Relaxed structures: BeZn2O3

In BeZn2O3, every Zn atom was replaced by Mg, Co or Cd. Each began in the structure of BeZn2O3, and the atoms and the lattice relaxed within its symmetry.

BeZn2O3 (Imm2), relaxed in PBE (VASP):
{"group": "Imm2", "cell": {"a": 3.03, "b": 9.225, "c": 4.431}, "sites": [["Be", "2a", 0, 0, 0.0077], ["O", "2b", 0, 0.5, 0.3045], ["O", "4d", 0, 0.1477, 0.2148], ["Zn", "4d", 0, 0.3384, 0.0042]]}

BeCd2O3 (Imm2), held on the lattice of BeZn2O3, relaxed in PBE (VASP):
{"group": "Imm2", "cell": {"a": 3.03, "b": 9.225, "c": 4.431}, "sites": [["Be", "2a", 0, 0, 0.0006], ["Cd", "4d", 0, 0.3437, 0.0115], ["O", "2b", 0, 0.5, 0.3478], ["O", "4d", 0, 0.1382, 0.1894]]}
